Relaxed structures: SnSi4C5

A uniaxial stress strained SnSi4C5 along [1-100]. Positive strain is tensile. Indices refer to the conventional cell of the ordered crystal (P3m1). The atoms and the rest of the lattice relaxed, so that the only stress is the imposed one.

SnSi4C5 (P3m1), -1% uniaxial strain along [1-100], relaxed in PBE (GPAW):
{"group": "Cm", "cell": {"a": 5.483, "b": 3.205, "c": 13.171, "beta": 90.14}, "sites": [["C", "2a", 0.1658, 0.5, 0.8706], ["C", "2a", 0.1678, 0.5, 0.2503], ["C", "2a", 0.3317, 0, 0.0581], ["C", "2a", 0.3339, 0, 0.4426], ["C", "2a", 0.4997, 0.5, 0.6321], ["Si", "2a", 0.1656, 0.5, 0.0114], ["Si", "2a", 0.1678, 0.5, 0.3951], ["Si", "2a", 0.3334, 0, 0.2029], ["Si", "2a", 0.3337, 0, 0.587], ["Sn", "2a", 0.0007, 0, 0.8]]}

SnSi4C5 (P3m1), -2% uniaxial strain along [1-100], relaxed in PBE (GPAW):
{"group": "Cm", "cell": {"a": 5.427, "b": 3.213, "c": 13.182, "beta": 90.29}, "sites": [["C", "2a", 0.1647, 0.5, 0.8708], ["C", "2a", 0.1692, 0.5, 0.2504], ["C", "2a", 0.3298, 0, 0.0583], ["C", "2a", 0.3345, 0, 0.4426], ["C", "2a", 0.4994, 0.5, 0.6321], ["Si", "2a", 0.1645, 0.5, 0.0114], ["Si", "2a", 0.169, 0.5, 0.395], ["Si", "2a", 0.3334, 0, 0.2028], ["Si", "2a", 0.3341, 0, 0.5869], ["Sn", "2a", 0.0014, 0, 0.7997]]}

SnSi4C5 (P3m1), -3% uniaxial strain along [1-100], relaxed in PBE (GPAW):
{"group": "Cm", "cell": {"a": 5.372, "b": 3.222, "c": 13.192, "beta": 90.46}, "sites": [["C", "2a", 0.1638, 0.5, 0.871], ["C", "2a", 0.1706, 0.5, 0.2505], ["C", "2a", 0.3278, 0, 0.0584], ["C", "2a", 0.3351, 0, 0.4427], ["C", "2a", 0.4989, 0.5, 0.6321], ["Si", "2a", 0.1634, 0.5, 0.0114], ["Si", "2a", 0.1704, 0.5, 0.3949], ["Si", "2a", 0.3333, 0, 0.2028], ["Si", "2a", 0.3345, 0, 0.5868], ["Sn", "2a", 0.0022, 0, 0.7995]]}

SnSi4C5 (P3m1), -3% uniaxial strain along [1-100], other dimensions held, relaxed in PBE (GPAW):
{"group": "Cm", "cell": {"a": 5.372, "b": 3.197, "c": 13.158, "beta": 90.0}, "sites": [["C", "2a", 0.1649, 0.5, 0.1289], ["C", "2a", 0.1698, 0.5, 0.7495], ["C", "2a", 0.329, 0, 0.9415], ["C", "2a", 0.3342, 0, 0.5573], ["C", "2a", 0.4979, 0.5, 0.3679], ["Si", "2a", 0.1647, 0.5, 0.9886], ["Si", "2a", 0.1695, 0.5, 0.6051], ["Si", "2a", 0.3335, 0, 0.4133], ["Si", "2a", 0.3335, 0, 0.7972], ["Sn", "2a", 0.0031, 0, 0.2007]]}
